Fe6InSn (P4/mmm)

This crystal was derived from Fe6AlSn (P4/mmm) by replacing Al by In.

We optimised the atoms and lattice with plane-wave PBEsol in VASP, keeping the symmetry.

Computing times, on virtual CPUs of a shared Intel Xeon server
Method | k-points | One run
PBEsol (VASP) | 10×10×7 | not given
PBEsol+DMFT (w2dynamics) | 10×10×8 | 13 min on 8 CPUs
One run is the wall time to compute the 8-atom cell from scratch, at fixed geometry with those k-points, plus any analysis of its bands, orbitals and charges, which differs between methods. DMFT's k-points and times are for primitive cells, which can have fewer atoms, and one run covers its bands and all the iterations of its loop.

A machine-learned potential finds that this structure, once disturbed, distorts and gains at least 18 meV per atom. The anisotropy is the energy with the spins across an axis, as a mean over such directions, less that with them along it. Here that axis is the crystal's main axis of symmetry. It is the spin-orbit part alone, with no dipolar or shape energy, for a perfectly ordered crystal at 0 K, from the magnetic force theorem on a finer k-mesh than the one listed (in the first method, 15×15×11). In tests on 17 metals, PBEsol gave the measured sign for 16, but came within a factor of two for only 10. The spins were started parallel, and another order may lie lower.

Property | PBEsol
Formation energy (eV/atom) | 0.114
Spin moment per atom (μB) | 1.61
Volume per atom (Å³) | 13.02
Magnetocrystalline anisotropy (positive for an easy axis), in meV/atom | 0.026
Magnetocrystalline anisotropy per volume (positive for an easy axis), in MJ/m³ | 0.32

It has no band gap in PBEsol, and the states at the Fermi level are mainly Fe d. r2SCAN in the program VASP has no result, as it relaxes the parent to another structure. The machine-learned potential SevenNet-l3i5 has no result, as it relaxes the parent to another structure. Dynamical mean-field theory (PBEsol+DMFT in w2dynamics; U = 6.6 eV and J = 0.82 eV on Fe d) describes the paramagnet at 600 K. Such results depend on U and J. The paramagnet is a bad metal, in which d electrons of Fe scatter too strongly to form quasiparticles, so it has no mass enhancement. It has unscreened d moments of up to 2.4 μB.

In PBEsol it is unstable against its elements.

The crystal is tetragonal (P4/mmm). Its primitive cell in POSCAR format:
Fe6InSn
1.0
4.1966 0 0
0 4.1966 0
0 0 5.9164
In Fe Sn
1 6 1
Direct
0 0 0.5
0 0 0
0.5 0.5 0.5
0 0.5 0.2479
0 0.5 0.7521
0.5 0 0.2479
0.5 0 0.7521
0.5 0.5 0